Tetragonal Mg3LaZr2 from first principles

This crystal was modelled from Mg3LaSc2 (P4/mmm) by replacing Sc by Zr.

Our DFT code relaxed the cell in r2SCAN, with our DFT code's soft PAW datasets, plane waves to 500 eV, Gaussian smearing of 0.1 eV. That geometry also served for revTPSS (VASP). A copy was also relaxed with PBEsol (our DFT code) and the machine-learned potential SevenNet-l3i5.

Computing times, on virtual CPUs of a shared AMD EPYC server
Method | k-points | One run
r2SCAN (our DFT code) | 10×10×3 | 33 s on 1 CPU
r2SCAN (GPAW) | 10×10×3 | not given
PBEsol (our DFT code) | 10×10×3 | 21 s on 1 CPU
revTPSS (VASP) | 10×10×3 | not given
mBEEF (VASP) | 10×10×3 | not given
SevenNet-l3i5 | n/a | under 1 s on 1 CPU
One run is the wall time to compute the 6-atom cell from scratch, at fixed geometry with those k-points, plus any analysis of its bands, orbitals and charges, which differs between methods.

The cell's proportions changed by 26% as it relaxed. The density of states is a broadened average over interpolated bands, and can be 20% or more from the value at the Fermi level itself.

Tetragonal, P4/mmm (No. 123), with a = 3.241 Å, c = 14.014 Å
Mg 1d (1/2, 1/2, 1/2), 2h (1/2, 1/2, 0.1918)
Zr 2g (0, 0, 0.3466)
La 1a (0, 0, 0)

Property | r2SCAN | PBEsol | SevenNet-l3i5 | revTPSS
Formation energy (eV/atom) | 0.048 | 0.058 | 0.076 | n/a
Volume per atom (Å³) | 24.53 | 23.56 | 24.66 | n/a
Bulk modulus (GPa) | n/a | 55 | 55 | n/a
Density of states at E_F (states/eV per atom) | 1.01 | 1.11 | n/a | 1.11
Shear modulus (GPa) | n/a | 26 | 16 | n/a
Debye temperature from elasticity (K) | n/a | 274 | 221 | n/a

It has no band gap in r2SCAN. With 13×13×4 k-points in place of 10×10×3, r2SCAN gives a density of states at E_F of 1.10 states/eV per atom. The hybrid HSE06 in our DFT code has no result, as it relaxes the crystal to another structure. The hybrid HSE12+SOC in our DFT code has no result, as it relaxes the crystal to another structure.

At 0 K, PBEsol finds no imaginary vibration at the zone centre, though SevenNet-l3i5 finds a vibration that is very soft or unstable. In r2SCAN it is unstable against its elements.